Relaxed structures: Fe4Co3

Hydrostatic pressure was applied to Fe4Co3. The atoms and the lattice relaxed at each pressure.

Fe4Co3 (R-3m), at 2.5 GPa, spin-polarized, relaxed in PBE:
{"group": "R-3m", "cell": {"a": 2.523, "c": 43.222}, "sites": [["Co", "3b", 0, 0, 0.5], ["Co", "6c", 0, 0, 0.3562], ["Fe", "6c", 0, 0, 0.0707], ["Fe", "6c", 0, 0, 0.2136]]}
